Relaxed structures: Ge5Si

One point defect at a time was put into Ge5Si: Ge-on-Si antisite; Ge vacancy (site 2 of 4). The perfect cell has 24 atoms. Its lattice was held, and the atoms relaxed.

A neutral Ge-on-Si antisite in Ge5Si (P21), 24-atom cell, relaxed in PBEsol (GPAW):
24
Lattice="5.6394 0.0012 5.6385 -5.6394 -0.0012 5.6385 2.818 -8.4546 0" pbc="T T T"
Ge 2.819 -7.048 1.41
Ge -0.001 -4.234 1.417
Ge -1.428 -2.798 2.798
Ge 1.427 -0.022 2.798
Ge 1.391 -5.658 2.852
Si -0.001 -7.061 4.229
Ge 5.638 -7.061 4.229
Ge -2.813 -4.22 4.229
Ge 2.811 -4.205 4.228
Ge -0.008 -1.402 4.229
Ge 1.37 -8.451 5.64
Ge -1.391 -5.662 5.608
Ge 4.226 -5.632 5.627
Ge -4.208 -2.809 5.665
Ge 1.421 -2.787 5.666
Ge 4.214 -0.024 5.659
Ge 2.818 -7.047 7.048
Ge -0.001 -4.234 7.04
Si -2.82 -1.403 7.04
Si 2.819 -1.401 7.056
Ge -1.428 -2.798 8.426
Ge 4.264 -8.453 8.458
Ge 1.409 -5.636 8.469
Ge 0.007 -1.415 9.867

A neutral Ge vacancy (site 2 of 4) in Ge5Si (P21), 24-atom cell, relaxed in PBEsol (GPAW):
23
Lattice="5.6394 0.0012 5.6385 -5.6394 -0.0012 5.6385 2.818 -8.4546 0" pbc="T T T"
Ge 2.798 -7.049 1.425
Ge -1.39 -2.85 2.71
Ge 4.278 -8.387 2.884
Ge 1.384 -5.619 2.863
Si 0.009 -7.092 4.222
Ge -2.829 -4.169 4.226
Ge 0.032 -1.458 4.206
Si 5.533 -6.865 4.337
Ge 3.01 -4.505 4.442
Ge 6.951 -8.389 5.626
Ge -1.394 -5.656 5.611
Ge 1.501 -2.87 5.643
Ge -4.281 -2.792 5.705
Ge -1.392 -0.004 5.674
Ge 5.472 -4.475 6.84
Ge 2.952 -6.806 6.856
Si 2.812 -1.392 7.045
Ge 0.001 -4.21 7.059
Si -2.822 -1.403 7.118
Ge 4.229 -8.381 8.38
Ge 1.393 -5.659 8.49
Ge -1.467 -2.875 8.523
Ge -0.031 -1.351 9.833
